Relaxed structures: TiCu2Al

One point defect at a time was put into TiCu2Al: Ti vacancy; Cu vacancy (next to 4 Al, 6 Cu and 2 Ti); Al-on-Cu antisite (next to 4 Al, 6 Cu and 2 Ti). The perfect cell has 36 atoms. Its lattice was held, and the atoms relaxed.

TiCu2Al (P2/m), relaxed in PBEsol:
{"group": "P2/m", "cell": {"a": 4.693, "b": 2.578, "c": 4.922, "beta": 112.89}, "sites": [["Al", "1g", 0.5, 0, 0.5], ["Cu", "1a", 0, 0, 0], ["Cu", "1f", 0, 0.5, 0.5], ["Ti", "1e", 0.5, 0.5, 0]]}

A neutral Ti vacancy in TiCu2Al (P2/m), 36-atom cell, relaxed in r2SCAN:
{"group": "P2/m", "cell": {"a": 8.014, "b": 7.82, "c": 8.756, "beta": 113.89}, "sites": [["Al", "1g", 0.5, 0, 0.5], ["Al", "2l", 0.5, 0.3347, 0.5], ["Al", "2m", 0.1833, 0, 0.8383], ["Al", "4o", 0.1617, 0.3352, 0.8266], ["Cu", "1b", 0, 0.5, 0], ["Cu", "1c", 0, 0, 0.5], ["Cu", "2i", 0, 0.1609, 0], ["Cu", "2k", 0, 0.319, 0.5], ["Cu", "2m", 0.355, 0, 0.1611], ["Cu", "2n", 0.3821, 0.5, 0.721], ["Cu", "4o", 0.311, 0.3372, 0.1558], ["Cu", "4o", 0.333, 0.1725, 0.6613], ["Ti", "2j", 0.5, 0.1976, 0], ["Ti", "2n", 0.1665, 0.5, 0.3604], ["Ti", "4o", 0.1709, 0.1596, 0.3244]]}

A neutral Ti vacancy in TiCu2Al (P2/m), 36-atom cell, relaxed in PBEsol:
{"group": "P2/m", "cell": {"a": 8.014, "b": 7.733, "c": 8.74, "beta": 114.28}, "sites": [["Al", "1g", 0.5, 0, 0.5], ["Al", "2l", 0.5, 0.3341, 0.5], ["Al", "2m", 0.1852, 0, 0.841], ["Al", "4o", 0.161, 0.3351, 0.8258], ["Cu", "1b", 0, 0.5, 0], ["Cu", "1c", 0, 0, 0.5], ["Cu", "2i", 0, 0.1615, 0], ["Cu", "2k", 0, 0.3218, 0.5], ["Cu", "2m", 0.3585, 0, 0.1633], ["Cu", "2n", 0.3841, 0.5, 0.7252], ["Cu", "4o", 0.31, 0.3364, 0.1556], ["Cu", "4o", 0.3312, 0.1723, 0.661], ["Ti", "2j", 0.5, 0.2011, 0], ["Ti", "2n", 0.168, 0.5, 0.36], ["Ti", "4o", 0.17, 0.1588, 0.3249]]}

A neutral Cu vacancy (next to 4 Al, 6 Cu and 2 Ti) in TiCu2Al (P2/m), 36-atom cell, relaxed in r2SCAN:
{"group": "P2/m", "cell": {"a": 8.014, "b": 7.82, "c": 8.756, "beta": 113.89}, "sites": [["Al", "1g", 0.5, 0, 0.5], ["Al", "2l", 0.5, 0.3332, 0.5], ["Al", "2m", 0.1588, 0, 0.8411], ["Al", "4o", 0.1716, 0.3346, 0.842], ["Cu", "1c", 0, 0, 0.5], ["Cu", "2i", 0, 0.1791, 0], ["Cu", "2k", 0, 0.3409, 0.5], ["Cu", "2m", 0.3337, 0, 0.1751], ["Cu", "2n", 0.3154, 0.5, 0.6383], ["Cu", "4o", 0.3155, 0.1625, 0.6681], ["Cu", "4o", 0.3718, 0.324, 0.1865], ["Ti", "1e", 0.5, 0.5, 0], ["Ti", "2j", 0.5, 0.1574, 0], ["Ti", "2n", 0.1622, 0.5, 0.2851], ["Ti", "4o", 0.1637, 0.1734, 0.3381]]}

A neutral Cu vacancy (next to 4 Al, 6 Cu and 2 Ti) in TiCu2Al (P2/m), 36-atom cell, relaxed in PBEsol:
{"group": "P2/m", "cell": {"a": 8.014, "b": 7.733, "c": 8.74, "beta": 114.28}, "sites": [["Al", "1g", 0.5, 0, 0.5], ["Al", "2l", 0.5, 0.3332, 0.5], ["Al", "2m", 0.1585, 0, 0.8408], ["Al", "4o", 0.1719, 0.3344, 0.8429], ["Cu", "1c", 0, 0, 0.5], ["Cu", "2i", 0, 0.1799, 0], ["Cu", "2k", 0, 0.3398, 0.5], ["Cu", "2m", 0.3308, 0, 0.1728], ["Cu", "2n", 0.3145, 0.5, 0.6369], ["Cu", "4o", 0.3159, 0.163, 0.6682], ["Cu", "4o", 0.3719, 0.3251, 0.186], ["Ti", "1e", 0.5, 0.5, 0], ["Ti", "2j", 0.5, 0.1562, 0], ["Ti", "2n", 0.161, 0.5, 0.2835], ["Ti", "4o", 0.1643, 0.1735, 0.3379]]}

A neutral Al-on-Cu antisite (next to 4 Al, 6 Cu and 2 Ti) in TiCu2Al (P2/m), 36-atom cell, relaxed in r2SCAN:
{"group": "P2/m", "cell": {"a": 8.014, "b": 7.82, "c": 8.756, "beta": 113.89}, "sites": [["Al", "1b", 0, 0.5, 0], ["Al", "1g", 0.5, 0, 0.5], ["Al", "2l", 0.5, 0.3329, 0.5], ["Al", "2m", 0.169, 0, 0.8296], ["Al", "4o", 0.1701, 0.3327, 0.8185], ["Cu", "1c", 0, 0, 0.5], ["Cu", "2i", 0, 0.1611, 0], ["Cu", "2k", 0, 0.3302, 0.5], ["Cu", "2m", 0.3264, 0, 0.1594], ["Cu", "2n", 0.3545, 0.5, 0.6726], ["Cu", "4o", 0.3165, 0.334, 0.1537], ["Cu", "4o", 0.3432, 0.1661, 0.6663], ["Ti", "1e", 0.5, 0.5, 0], ["Ti", "2j", 0.5, 0.1683, 0], ["Ti", "2n", 0.1658, 0.5, 0.3385], ["Ti", "4o", 0.167, 0.1654, 0.3311]]}

A neutral Al-on-Cu antisite (next to 4 Al, 6 Cu and 2 Ti) in TiCu2Al (P2/m), 36-atom cell, relaxed in PBEsol:
{"group": "P2/m", "cell": {"a": 8.014, "b": 7.733, "c": 8.74, "beta": 114.28}, "sites": [["Al", "1b", 0, 0.5, 0], ["Al", "1g", 0.5, 0, 0.5], ["Al", "2l", 0.5, 0.3329, 0.5], ["Al", "2m", 0.1689, 0, 0.8311], ["Al", "4o", 0.1703, 0.3327, 0.8188], ["Cu", "1c", 0, 0, 0.5], ["Cu", "2i", 0, 0.1618, 0], ["Cu", "2k", 0, 0.331, 0.5], ["Cu", "2m", 0.3289, 0, 0.1618], ["Cu", "2n", 0.3509, 0.5, 0.6708], ["Cu", "4o", 0.3202, 0.3336, 0.1566], ["Cu", "4o", 0.3414, 0.1659, 0.6658], ["Ti", "1e", 0.5, 0.5, 0], ["Ti", "2j", 0.5, 0.1681, 0], ["Ti", "2n", 0.1656, 0.5, 0.338], ["Ti", "4o", 0.1666, 0.1652, 0.3315]]}
